Magnetic moments of CdCr3Mn4O12 (R-3)

The starting structure is that of Mn7CdO12 (R-3), with the Mn on one of its sites replaced by Cr.

Method
VASP relaxed the atoms and the lattice in PBE+U, with PBE PAW potentials (O, Cr_pv, Mn_pv, Cd), a 520 eV cutoff, Gaussian smearing of 0.05 eV, U = 3.7 eV on Cr d, U = 3.9 eV on Mn d and 4×4×4 k-points along the computed cell's own vectors. r2SCAN was run once at that geometry, with no U, from the same starting spins. Its potential for Cr has the 3p shell in the core. The spins are collinear and spin–orbit coupling is left out, so no moment has an orbital part. An atom's moment is the part within a sphere round it, so the atoms' moments needn't add up to the cell's. In a test, such moments on V to Ni lay typically 0.2 to 0.4 μB from measured ordered moments. In a test, a search of spin orders like the one below ended with antiparallel spins for three in four known antiferromagnets, and with parallel ones for seven in eight ferromagnets.

Computing times, on virtual CPUs of a shared Intel Xeon server
Method | k-points | Work | Runs | Total CPU time
PBE+U (VASP) | 4×4×4 | 1 cell of 20 atoms, relaxed | 9 | 1.9 h
r2SCAN (VASP) | 4×4×4 | 1 cell of 20 atoms, fixed geometry | 1 | 28 min
A total includes any relaxation, mostly from another method's geometry, and further runs for band edges, spin states, other properties or references, whose cells and meshes can differ.

A machine-learned potential finds that the relaxed structure, once disturbed, distorts and gains about 7 meV per atom or more. The PBE+U formation energy is against the pure elements, each relaxed by the same method but with no U on Cr or Mn. It includes the fitted corrections of Wang et al. (2021) that the Materials Project uses: −0.687 eV for each O, −1.999 eV for each Cr and −1.668 eV for each Mn. In a test on known compounds, such values lay typically 0.05 eV per atom from measured enthalpies, and over 0.18 in one case of ten. It doesn't show whether the crystal is stable against other compounds.

Results
Property | Method and value
Net spin moment of the 20-atom cell | PBE+U gives 24.00 μB, r2SCAN gives 24.00 μB
Formation energy | PBE+U gives −1.907 eV/atom
Volume | PBE+U gives 10.49 Å³ per atom

In PBE+U the state given has parallel spins, and a gap at the computed k-points. Its spins started with sizes of 4 μB on Cr and 5 μB on Mn. The crystal was first relaxed from a start with parallel spins, and two other patterns of signs were then tried at that geometry. The first state is the one given. The nearest other had antiparallel spins that don't cancel, with a net moment of 6.00 μB for this cell, and lay 65 meV per atom of Cr or Mn above it. An order that wasn't tried may lie lower. The relaxation kept the symmetry of the atoms and their starting spins. Any distortions of under 0.02 Å were then averaged out.

Structure
The crystal is trigonal, R-3 (No. 148, hexagonal axes), with a = 10.516 Å, c = 6.569 Å. These and the sites are of the conventional cell, and the computed one has 20 atoms.

Element | Site | Position | Spin moment in PBE+U (μB) | Spin moment in r2SCAN (μB)
O | 18f | 0.0611, 0.3261, 0.0751 | −0.12 | −0.06
O | 18f | 0.1426, 0.1394, 0.2843 | −0.12 | −0.04
Cr | 9e | 0, 1/2, 0 | 3.01 | 2.94
Mn | 9d | 0, 1/2, 1/2 | 3.92 | 3.76
Mn | 3b | 0, 0, 1/2 | 3.87 | 3.70
Cd | 3a | 0, 0, 0 | 0.03 | 0.03